Relaxed structures: In2Ga4PAs5

In In2Ga4PAs5, every As atom was replaced by Sb or Bi. Each began in the structure of In2Ga4PAs5, and the atoms and the lattice relaxed within its symmetry.

In2Ga4PAs5 (P3m1), relaxed in LDA (GPAW):
{"group": "P3m1", "cell": {"a": 4.034, "c": 20.008}, "sites": [["As", "1a", 0, 0, 0.6258], ["As", "1a", 0, 0, 0.9499], ["As", "1c", "2/3", "1/3", 0.1305], ["As", "1c", "2/3", "1/3", 0.4634], ["As", "1c", "2/3", "1/3", 0.7884], ["Ga", "1a", 0, 0, 0.1705], ["Ga", "1a", 0, 0, 0.5032], ["Ga", "1a", 0, 0, 0.8281], ["Ga", "1c", "2/3", "1/3", 0.6658], ["In", "1c", "2/3", "1/3", 0.0007], ["In", "1c", "2/3", "1/3", 0.3332], ["P", "1a", 0, 0, 0.2885]]}

In2Ga4PAs5 (P3m1), relaxed in vdW-DF3-opt2 (Quantum ESPRESSO):
{"group": "P3m1", "cell": {"a": 4.08, "c": 20.278}, "sites": [["As", "1a", 0, 0, 0.6259], ["As", "1a", 0, 0, 0.949], ["As", "1c", "2/3", "1/3", 0.1308], ["As", "1c", "2/3", "1/3", 0.4641], ["As", "1c", "2/3", "1/3", 0.7881], ["Ga", "1a", 0, 0, 0.1706], ["Ga", "1a", 0, 0, 0.5038], ["Ga", "1a", 0, 0, 0.8277], ["Ga", "1c", "2/3", "1/3", 0.6658], ["In", "1c", "2/3", "1/3", 0.0006], ["In", "1c", "2/3", "1/3", 0.3336], ["P", "1a", 0, 0, 0.2879]]}

In2Ga4PAs5 (P3m1), relaxed in r2SCAN+SOC (our DFT code):
{"group": "P3m1", "cell": {"a": 4.072, "c": 20.2}, "sites": [["As", "1a", 0, 0, 0.6261], ["As", "1a", 0, 0, 0.949], ["As", "1c", "2/3", "1/3", 0.1308], ["As", "1c", "2/3", "1/3", 0.4642], ["As", "1c", "2/3", "1/3", 0.7882], ["Ga", "1a", 0, 0, 0.1707], ["Ga", "1a", 0, 0, 0.504], ["Ga", "1a", 0, 0, 0.8278], ["Ga", "1c", "2/3", "1/3", 0.666], ["In", "1c", "2/3", "1/3", 0.0002], ["In", "1c", "2/3", "1/3", 0.3333], ["P", "1a", 0, 0, 0.2879]]}

In2Ga4PAs5 (P3m1), relaxed in HISS (our DFT code):
{"group": "P3m1", "cell": {"a": 4.051, "c": 20.081}, "sites": [["As", "1a", 0, 0, 0.6261], ["As", "1a", 0, 0, 0.9495], ["As", "1c", "2/3", "1/3", 0.1306], ["As", "1c", "2/3", "1/3", 0.4639], ["As", "1c", "2/3", "1/3", 0.7883], ["Ga", "1a", 0, 0, 0.1706], ["Ga", "1a", 0, 0, 0.5037], ["Ga", "1a", 0, 0, 0.828], ["Ga", "1c", "2/3", "1/3", 0.666], ["In", "1c", "2/3", "1/3", 0.0001], ["In", "1c", "2/3", "1/3", 0.3331], ["P", "1a", 0, 0, 0.2881]]}

In2Ga4PAs5 (P3m1), relaxed in WC (SIESTA):
{"group": "P3m1", "cell": {"a": 4.09, "c": 20.277}, "sites": [["As", "1a", 0, 0, 0.6259], ["As", "1a", 0, 0, 0.9493], ["As", "1c", "2/3", "1/3", 0.131], ["As", "1c", "2/3", "1/3", 0.4639], ["As", "1c", "2/3", "1/3", 0.7881], ["Ga", "1a", 0, 0, 0.1708], ["Ga", "1a", 0, 0, 0.5035], ["Ga", "1a", 0, 0, 0.8276], ["Ga", "1c", "2/3", "1/3", 0.6656], ["In", "1c", "2/3", "1/3", 0.0008], ["In", "1c", "2/3", "1/3", 0.3333], ["P", "1a", 0, 0, 0.2882]]}

In2Ga4PSb5 (P3m1), relaxed in r2SCAN (our DFT code):
{"group": "P3m1", "cell": {"a": 4.343, "c": 21.549}, "sites": [["Ga", "1a", 0, 0, 0.1785], ["Ga", "1a", 0, 0, 0.4989], ["Ga", "1a", 0, 0, 0.8294], ["Ga", "1c", "2/3", "1/3", 0.6642], ["In", "1c", "2/3", "1/3", 0.0054], ["In", "1c", "2/3", "1/3", 0.3253], ["P", "1a", 0, 0, 0.289], ["Sb", "1a", 0, 0, 0.6228], ["Sb", "1a", 0, 0, 0.9525], ["Sb", "1c", "2/3", "1/3", 0.1363], ["Sb", "1c", "2/3", "1/3", 0.4576], ["Sb", "1c", "2/3", "1/3", 0.7881]]}

In2Ga4PSb5 (P3m1), relaxed in PBEsol (our DFT code):
{"group": "P3m1", "cell": {"a": 4.327, "c": 21.44}, "sites": [["Ga", "1a", 0, 0, 0.1786], ["Ga", "1a", 0, 0, 0.4984], ["Ga", "1a", 0, 0, 0.8292], ["Ga", "1c", "2/3", "1/3", 0.6639], ["In", "1c", "2/3", "1/3", 0.0061], ["In", "1c", "2/3", "1/3", 0.3252], ["P", "1a", 0, 0, 0.2895], ["Sb", "1a", 0, 0, 0.6225], ["Sb", "1a", 0, 0, 0.9525], ["Sb", "1c", "2/3", "1/3", 0.1367], ["Sb", "1c", "2/3", "1/3", 0.4574], ["Sb", "1c", "2/3", "1/3", 0.788]]}

In2Ga4PSb5 (P3m1), relaxed in LDA (GPAW):
{"group": "P3m1", "cell": {"a": 4.277, "c": 21.202}, "sites": [["Ga", "1a", 0, 0, 0.1779], ["Ga", "1a", 0, 0, 0.4986], ["Ga", "1a", 0, 0, 0.8294], ["Ga", "1c", "2/3", "1/3", 0.664], ["In", "1c", "2/3", "1/3", 0.0057], ["In", "1c", "2/3", "1/3", 0.3255], ["P", "1a", 0, 0, 0.2898], ["Sb", "1a", 0, 0, 0.6226], ["Sb", "1a", 0, 0, 0.9527], ["Sb", "1c", "2/3", "1/3", 0.1361], ["Sb", "1c", "2/3", "1/3", 0.4574], ["Sb", "1c", "2/3", "1/3", 0.7882]]}

In2Ga4PSb5 (P3m1), relaxed in vdW-DF3-opt2 (Quantum ESPRESSO):
{"group": "P3m1", "cell": {"a": 4.352, "c": 21.602}, "sites": [["Ga", "1a", 0, 0, 0.1784], ["Ga", "1a", 0, 0, 0.4985], ["Ga", "1a", 0, 0, 0.8294], ["Ga", "1c", "2/3", "1/3", 0.664], ["In", "1c", "2/3", "1/3", 0.006], ["In", "1c", "2/3", "1/3", 0.3254], ["P", "1a", 0, 0, 0.2892], ["Sb", "1a", 0, 0, 0.6225], ["Sb", "1a", 0, 0, 0.9526], ["Sb", "1c", "2/3", "1/3", 0.1365], ["Sb", "1c", "2/3", "1/3", 0.4574], ["Sb", "1c", "2/3", "1/3", 0.788]]}

In2Ga4PSb5 (P3m1), relaxed in r2SCAN+SOC (our DFT code):
{"group": "P3m1", "cell": {"a": 4.342, "c": 21.549}, "sites": [["Ga", "1a", 0, 0, 0.1785], ["Ga", "1a", 0, 0, 0.4989], ["Ga", "1a", 0, 0, 0.8295], ["Ga", "1c", "2/3", "1/3", 0.6642], ["In", "1c", "2/3", "1/3", 0.0055], ["In", "1c", "2/3", "1/3", 0.3253], ["P", "1a", 0, 0, 0.289], ["Sb", "1a", 0, 0, 0.6228], ["Sb", "1a", 0, 0, 0.9525], ["Sb", "1c", "2/3", "1/3", 0.1363], ["Sb", "1c", "2/3", "1/3", 0.4575], ["Sb", "1c", "2/3", "1/3", 0.7881]]}

In2Ga4PSb5 (P3m1), relaxed in HISS (our DFT code):
{"group": "P3m1", "cell": {"a": 4.314, "c": 21.386}, "sites": [["Ga", "1a", 0, 0, 0.1778], ["Ga", "1a", 0, 0, 0.4991], ["Ga", "1a", 0, 0, 0.8296], ["Ga", "1c", "2/3", "1/3", 0.6645], ["In", "1c", "2/3", "1/3", 0.0046], ["In", "1c", "2/3", "1/3", 0.3257], ["P", "1a", 0, 0, 0.2888], ["Sb", "1a", 0, 0, 0.6231], ["Sb", "1a", 0, 0, 0.9529], ["Sb", "1c", "2/3", "1/3", 0.1356], ["Sb", "1c", "2/3", "1/3", 0.4578], ["Sb", "1c", "2/3", "1/3", 0.7884]]}

In2Ga4PSb5 (P3m1), relaxed in HSE06 (our DFT code):
{"group": "P3m1", "cell": {"a": 4.345, "c": 21.511}, "sites": [["Ga", "1a", 0, 0, 0.1776], ["Ga", "1a", 0, 0, 0.4991], ["Ga", "1a", 0, 0, 0.8296], ["Ga", "1c", "2/3", "1/3", 0.6645], ["In", "1c", "2/3", "1/3", 0.0045], ["In", "1c", "2/3", "1/3", 0.3257], ["P", "1a", 0, 0, 0.2888], ["Sb", "1a", 0, 0, 0.6232], ["Sb", "1a", 0, 0, 0.953], ["Sb", "1c", "2/3", "1/3", 0.1356], ["Sb", "1c", "2/3", "1/3", 0.4578], ["Sb", "1c", "2/3", "1/3", 0.7885]]}

In2Ga4PSb5 (P3m1), relaxed in WC (SIESTA):
{"group": "P3m1", "cell": {"a": 4.352, "c": 21.546}, "sites": [["Ga", "1a", 0, 0, 0.1785], ["Ga", "1a", 0, 0, 0.4983], ["Ga", "1a", 0, 0, 0.8293], ["Ga", "1c", "2/3", "1/3", 0.6638], ["In", "1c", "2/3", "1/3", 0.0061], ["In", "1c", "2/3", "1/3", 0.3253], ["P", "1a", 0, 0, 0.2896], ["Sb", "1a", 0, 0, 0.6224], ["Sb", "1a", 0, 0, 0.9527], ["Sb", "1c", "2/3", "1/3", 0.1367], ["Sb", "1c", "2/3", "1/3", 0.4573], ["Sb", "1c", "2/3", "1/3", 0.788]]}

In2Ga4PBi5 (P3m1), relaxed in PBEsol (our DFT code):
{"group": "P3m1", "cell": {"a": 4.451, "c": 22.043}, "sites": [["Bi", "1a", 0, 0, 0.6213], ["Bi", "1a", 0, 0, 0.9536], ["Bi", "1c", "2/3", "1/3", 0.139], ["Bi", "1c", "2/3", "1/3", 0.4549], ["Bi", "1c", "2/3", "1/3", 0.7878], ["Ga", "1a", 0, 0, 0.1821], ["Ga", "1a", 0, 0, 0.4964], ["Ga", "1a", 0, 0, 0.8295], ["Ga", "1c", "2/3", "1/3", 0.6626], ["In", "1c", "2/3", "1/3", 0.0082], ["In", "1c", "2/3", "1/3", 0.3224], ["P", "1a", 0, 0, 0.2901]]}

In2Ga4PBi5 (P3m1), relaxed in LDA (GPAW):
{"group": "P3m1", "cell": {"a": 4.395, "c": 21.776}, "sites": [["Bi", "1a", 0, 0, 0.6214], ["Bi", "1a", 0, 0, 0.9536], ["Bi", "1c", "2/3", "1/3", 0.1385], ["Bi", "1c", "2/3", "1/3", 0.4551], ["Bi", "1c", "2/3", "1/3", 0.7878], ["Ga", "1a", 0, 0, 0.1812], ["Ga", "1a", 0, 0, 0.4967], ["Ga", "1a", 0, 0, 0.8295], ["Ga", "1c", "2/3", "1/3", 0.6628], ["In", "1c", "2/3", "1/3", 0.0079], ["In", "1c", "2/3", "1/3", 0.3229], ["P", "1a", 0, 0, 0.2905]]}

In2Ga4PBi5 (P3m1), relaxed in vdW-DF3-opt2 (Quantum ESPRESSO):
{"group": "P3m1", "cell": {"a": 4.483, "c": 22.227}, "sites": [["Bi", "1a", 0, 0, 0.6213], ["Bi", "1a", 0, 0, 0.9538], ["Bi", "1c", "2/3", "1/3", 0.1388], ["Bi", "1c", "2/3", "1/3", 0.4549], ["Bi", "1c", "2/3", "1/3", 0.7878], ["Ga", "1a", 0, 0, 0.1818], ["Ga", "1a", 0, 0, 0.4965], ["Ga", "1a", 0, 0, 0.8297], ["Ga", "1c", "2/3", "1/3", 0.6627], ["In", "1c", "2/3", "1/3", 0.0082], ["In", "1c", "2/3", "1/3", 0.3227], ["P", "1a", 0, 0, 0.2898]]}

In2Ga4PBi5 (P3m1), relaxed in r2SCAN+SOC (our DFT code):
{"group": "P3m1", "cell": {"a": 4.479, "c": 22.204}, "sites": [["Bi", "1a", 0, 0, 0.6212], ["Bi", "1a", 0, 0, 0.9538], ["Bi", "1c", "2/3", "1/3", 0.1389], ["Bi", "1c", "2/3", "1/3", 0.4547], ["Bi", "1c", "2/3", "1/3", 0.788], ["Ga", "1a", 0, 0, 0.1823], ["Ga", "1a", 0, 0, 0.4964], ["Ga", "1a", 0, 0, 0.8297], ["Ga", "1c", "2/3", "1/3", 0.663], ["In", "1c", "2/3", "1/3", 0.008], ["In", "1c", "2/3", "1/3", 0.322], ["P", "1a", 0, 0, 0.2899]]}

In2Ga4PBi5 (P3m1), relaxed in HISS (our DFT code):
{"group": "P3m1", "cell": {"a": 4.434, "c": 21.973}, "sites": [["Bi", "1a", 0, 0, 0.6216], ["Bi", "1a", 0, 0, 0.9539], ["Bi", "1c", "2/3", "1/3", 0.1382], ["Bi", "1c", "2/3", "1/3", 0.4551], ["Bi", "1c", "2/3", "1/3", 0.7882], ["Ga", "1a", 0, 0, 0.1814], ["Ga", "1a", 0, 0, 0.4968], ["Ga", "1a", 0, 0, 0.8298], ["Ga", "1c", "2/3", "1/3", 0.6632], ["In", "1c", "2/3", "1/3", 0.0074], ["In", "1c", "2/3", "1/3", 0.3227], ["P", "1a", 0, 0, 0.2896]]}

In2Ga4PBi5 (P3m1), relaxed in HSE06 (our DFT code):
{"group": "P3m1", "cell": {"a": 4.471, "c": 22.111}, "sites": [["Bi", "1a", 0, 0, 0.6215], ["Bi", "1a", 0, 0, 0.9541], ["Bi", "1c", "2/3", "1/3", 0.1386], ["Bi", "1c", "2/3", "1/3", 0.455], ["Bi", "1c", "2/3", "1/3", 0.7881], ["Ga", "1a", 0, 0, 0.1816], ["Ga", "1a", 0, 0, 0.4964], ["Ga", "1a", 0, 0, 0.8298], ["Ga", "1c", "2/3", "1/3", 0.663], ["In", "1c", "2/3", "1/3", 0.0077], ["In", "1c", "2/3", "1/3", 0.3224], ["P", "1a", 0, 0, 0.2899]]}

In2Ga4PBi5 (P3m1), relaxed in WC (SIESTA):
{"group": "P3m1", "cell": {"a": 4.478, "c": 22.165}, "sites": [["Bi", "1a", 0, 0, 0.6211], ["Bi", "1a", 0, 0, 0.9538], ["Bi", "1c", "2/3", "1/3", 0.1391], ["Bi", "1c", "2/3", "1/3", 0.4547], ["Bi", "1c", "2/3", "1/3", 0.7877], ["Ga", "1a", 0, 0, 0.182], ["Ga", "1a", 0, 0, 0.4963], ["Ga", "1a", 0, 0, 0.8296], ["Ga", "1c", "2/3", "1/3", 0.6625], ["In", "1c", "2/3", "1/3", 0.0083], ["In", "1c", "2/3", "1/3", 0.3225], ["P", "1a", 0, 0, 0.2903]]}

In2Ga4PSb5 (P3m1), held on the lattice of In2Ga4PAs5, relaxed in r2SCAN (our DFT code):
{"group": "P3m1", "cell": {"a": 4.073, "c": 20.203}, "sites": [["Ga", "1a", 0, 0, 0.1788], ["Ga", "1a", 0, 0, 0.499], ["Ga", "1a", 0, 0, 0.8281], ["Ga", "1c", "2/3", "1/3", 0.6637], ["In", "1c", "2/3", "1/3", 0.0067], ["In", "1c", "2/3", "1/3", 0.3261], ["P", "1a", 0, 0, 0.2905], ["Sb", "1a", 0, 0, 0.6225], ["Sb", "1a", 0, 0, 0.9506], ["Sb", "1c", "2/3", "1/3", 0.1368], ["Sb", "1c", "2/3", "1/3", 0.4578], ["Sb", "1c", "2/3", "1/3", 0.7873]]}

In2Ga4PSb5 (P3m1), held on the lattice of In2Ga4PAs5, relaxed in PBEsol (our DFT code):
{"group": "P3m1", "cell": {"a": 4.064, "c": 20.165}, "sites": [["Ga", "1a", 0, 0, 0.1793], ["Ga", "1a", 0, 0, 0.4984], ["Ga", "1a", 0, 0, 0.8281], ["Ga", "1c", "2/3", "1/3", 0.6634], ["In", "1c", "2/3", "1/3", 0.0074], ["In", "1c", "2/3", "1/3", 0.3256], ["P", "1a", 0, 0, 0.2911], ["Sb", "1a", 0, 0, 0.6221], ["Sb", "1a", 0, 0, 0.9508], ["Sb", "1c", "2/3", "1/3", 0.1373], ["Sb", "1c", "2/3", "1/3", 0.4573], ["Sb", "1c", "2/3", "1/3", 0.7871]]}

In2Ga4PSb5 (P3m1), held on the lattice of In2Ga4PAs5, relaxed in LDA (GPAW):
{"group": "P3m1", "cell": {"a": 4.034, "c": 20.008}, "sites": [["Ga", "1a", 0, 0, 0.1785], ["Ga", "1a", 0, 0, 0.4984], ["Ga", "1a", 0, 0, 0.8285], ["Ga", "1c", "2/3", "1/3", 0.6636], ["In", "1c", "2/3", "1/3", 0.0071], ["In", "1c", "2/3", "1/3", 0.3258], ["P", "1a", 0, 0, 0.2916], ["Sb", "1a", 0, 0, 0.6222], ["Sb", "1a", 0, 0, 0.9513], ["Sb", "1c", "2/3", "1/3", 0.1367], ["Sb", "1c", "2/3", "1/3", 0.4572], ["Sb", "1c", "2/3", "1/3", 0.7874]]}

In2Ga4PSb5 (P3m1), held on the lattice of In2Ga4PAs5, relaxed in vdW-DF3-opt2 (Quantum ESPRESSO):
{"group": "P3m1", "cell": {"a": 4.08, "c": 20.278}, "sites": [["Ga", "1a", 0, 0, 0.179], ["Ga", "1a", 0, 0, 0.4987], ["Ga", "1a", 0, 0, 0.8282], ["Ga", "1c", "2/3", "1/3", 0.6636], ["In", "1c", "2/3", "1/3", 0.0073], ["In", "1c", "2/3", "1/3", 0.326], ["P", "1a", 0, 0, 0.2908], ["Sb", "1a", 0, 0, 0.6222], ["Sb", "1a", 0, 0, 0.9508], ["Sb", "1c", "2/3", "1/3", 0.1371], ["Sb", "1c", "2/3", "1/3", 0.4574], ["Sb", "1c", "2/3", "1/3", 0.7871]]}

In2Ga4PSb5 (P3m1), held on the lattice of In2Ga4PAs5, relaxed in r2SCAN+SOC (our DFT code):
{"group": "P3m1", "cell": {"a": 4.072, "c": 20.2}, "sites": [["Ga", "1a", 0, 0, 0.1792], ["Ga", "1a", 0, 0, 0.4986], ["Ga", "1a", 0, 0, 0.8281], ["Ga", "1c", "2/3", "1/3", 0.6635], ["In", "1c", "2/3", "1/3", 0.0072], ["In", "1c", "2/3", "1/3", 0.3258], ["P", "1a", 0, 0, 0.2908], ["Sb", "1a", 0, 0, 0.6222], ["Sb", "1a", 0, 0, 0.9507], ["Sb", "1c", "2/3", "1/3", 0.1372], ["Sb", "1c", "2/3", "1/3", 0.4575], ["Sb", "1c", "2/3", "1/3", 0.7871]]}

In2Ga4PSb5 (P3m1), held on the lattice of In2Ga4PAs5, relaxed in HISS (our DFT code):
{"group": "P3m1", "cell": {"a": 4.051, "c": 20.081}, "sites": [["Ga", "1a", 0, 0, 0.1786], ["Ga", "1a", 0, 0, 0.4988], ["Ga", "1a", 0, 0, 0.8283], ["Ga", "1c", "2/3", "1/3", 0.6638], ["In", "1c", "2/3", "1/3", 0.0065], ["In", "1c", "2/3", "1/3", 0.3261], ["P", "1a", 0, 0, 0.2907], ["Sb", "1a", 0, 0, 0.6226], ["Sb", "1a", 0, 0, 0.9511], ["Sb", "1c", "2/3", "1/3", 0.1365], ["Sb", "1c", "2/3", "1/3", 0.4577], ["Sb", "1c", "2/3", "1/3", 0.7875]]}

In2Ga4PSb5 (P3m1), held on the lattice of In2Ga4PAs5, relaxed in HSE06 (our DFT code):
{"group": "P3m1", "cell": {"a": 4.082, "c": 20.213}, "sites": [["Ga", "1a", 0, 0, 0.1786], ["Ga", "1a", 0, 0, 0.4988], ["Ga", "1a", 0, 0, 0.8282], ["Ga", "1c", "2/3", "1/3", 0.6637], ["In", "1c", "2/3", "1/3", 0.0064], ["In", "1c", "2/3", "1/3", 0.326], ["P", "1a", 0, 0, 0.2908], ["Sb", "1a", 0, 0, 0.6226], ["Sb", "1a", 0, 0, 0.9511], ["Sb", "1c", "2/3", "1/3", 0.1366], ["Sb", "1c", "2/3", "1/3", 0.4577], ["Sb", "1c", "2/3", "1/3", 0.7875]]}

In2Ga4PSb5 (P3m1), held on the lattice of In2Ga4PAs5, relaxed in WC (SIESTA):
{"group": "P3m1", "cell": {"a": 4.091, "c": 20.277}, "sites": [["Ga", "1a", 0, 0, 0.1793], ["Ga", "1a", 0, 0, 0.4983], ["Ga", "1a", 0, 0, 0.8281], ["Ga", "1c", "2/3", "1/3", 0.6633], ["In", "1c", "2/3", "1/3", 0.0073], ["In", "1c", "2/3", "1/3", 0.3256], ["P", "1a", 0, 0, 0.2913], ["Sb", "1a", 0, 0, 0.6221], ["Sb", "1a", 0, 0, 0.951], ["Sb", "1c", "2/3", "1/3", 0.1374], ["Sb", "1c", "2/3", "1/3", 0.4572], ["Sb", "1c", "2/3", "1/3", 0.7871]]}
